Orthorhombic Pb2ZrTiS6 from first principles

The starting structure is that of PbZrO3 (Amm2), with half of the Zr replaced by Ti and O replaced by S in one ordered arrangement.

Method
PBEsol: plane-wave DFT (GPAW), gave the structure
G0W0@PBE: many-body GW (VASP), at the PBEsol geometry
PET-OMat-S: machine-learned potential, relaxed for itself

Computing times, on virtual CPUs of a shared server
Method | k-points | One run
PBEsol (GPAW) | 3×5×5 | 3.5 min on 2 CPUs
rSCAN (VASP) | 3×5×5 | not given
HSE06 (VASP) | 2×3×3 | not given
G0W0@PBE (VASP) | 1×2×2 | not given
PET-OMat-S | n/a | under 1 s on 1 CPU
One run is the wall time to compute the 10-atom cell from scratch, at fixed geometry with those k-points, plus any analysis of its bands, orbitals and charges, which differs between methods.

A machine-learned potential finds that this structure, once disturbed, distorts and gains at least 53 meV per atom. The G0W0@PBE gap is rough, as its k-mesh is coarse. Spin-orbit coupling is left out of the properties listed below, though the crystal holds Pb. The formation energy's elemental references include the S8 molecule.

Structure
The crystal is orthorhombic, Amm2 (No. 38), with a = 9.587 Å, b = 6.814 Å, c = 7.288 Å. Its sites are S 4d (0, 0.260, 0.300), 4c (0.241, 0, 0.559), 4e (1/2, 0.266, 0.309); Ti 2a (0, 0, 0.491); Zr 2b (1/2, 0, 0.529); Pb 4c (0.245, 0, 0.929). Zr has 6 S at 2.42 to 2.59 Å; Ti has 6 S at 2.25 to 2.78 Å; Pb has 5 S at 2.70 to 3.05 Å.

Stability
At 0 K, PET-OMat-S finds it unstable, with imaginary vibration at the zone centre (down to 32i cm⁻¹).

Properties
Band gap (eV): PBEsol gives 0.44, G0W0@PBE gives 1.34
Formation energy (eV/atom): PBEsol gives −0.960, PET-OMat-S gives −0.937
Volume per atom (Å³): PBEsol gives 23.81, PET-OMat-S gives 25.19
Harmonic-mean electron mass (m_e): PBEsol gives 0.448
Harmonic-mean hole mass (m_e): PBEsol gives 0.60

In PBEsol the gap is indirect; the valence edge is mainly S p; the conduction edge is mainly Ti d and Zr d.